Computed properties of InAgI2 (Cm)

This crystal was derived from InHgBr2 (Cm) by replacing Br by I, then replacing Hg by Ag.

How was it computed?
PBEsol: plane-wave DFT (VASP), gave the structure
mTASK: meta-GGA DFT (VASP), at the PBEsol geometry
LDA: plane-wave DFT (our DFT code), relaxed for itself

Computing times, on virtual CPUs of a shared AMD EPYC server
Method | k-points | One run
PBEsol (VASP) | 6×6×6 | not given
LDA (our DFT code) | 6×6×6 | 88 s on 1 CPU
mTASK (VASP) | 6×6×6 | not given
HSE06 (our DFT code) | 4×4×3 | 2.3 min on 2 CPUs
One run is the wall time to compute the 8-atom cell from scratch, at fixed geometry with those k-points, plus any analysis of its bands, orbitals and charges, which differs between methods.

An atom moved by 0.9 Å as the cell relaxed, so its bonds may not be those that it was built with. The cell's proportions changed by 46% as it relaxed. A machine-learned potential finds that this structure, once disturbed, distorts and gains at least 27 meV per atom. The formation energy's elemental references include the I2 molecule. mTASK is a more strongly nonlocal form of the meta-GGA TASK, made for the gaps of low-dimensional materials. The density of states is a broadened average over interpolated bands, and can be 20% or more from the value at the Fermi level itself.

Where are the atoms?
data_InAgI2
_symmetry_space_group_name_H-M 'Cm'
_symmetry_Int_Tables_number 8
_cell_length_a 6.801
_cell_length_b 10.834
_cell_length_c 8.094
_cell_angle_alpha 90
_cell_angle_beta 95.19
_cell_angle_gamma 90
loop_
_atom_site_label
_atom_site_fract_x
_atom_site_fract_y
_atom_site_fract_z
I1 0.515 0 0.0287
I2 0.0188 0 0.3263
I3 0.0984 0.3174 0.5746
In1 0.9994 0 0.9341
In2 0.4246 0 0.3751
Ag1 0.4908 0.2532 0.8915

What does the calculation predict?
Method | Formation energy (eV/atom) | Volume per atom (Å³) | Density of states within 0.4 eV of E_F (states/eV per atom)
PBEsol | −0.199 | 37.12 | 0.23
mTASK | n/a | n/a | 0.17
LDA | −0.270 | 34.93 | 0.23

It has no band gap in PBEsol, and the states at the Fermi level are mainly I p and In s. Local-orbital optB88-vdW in the program CP2K has no result, as it relaxes the crystal to another structure. r2SCAN in our DFT code has no result, as it relaxes the crystal to another structure.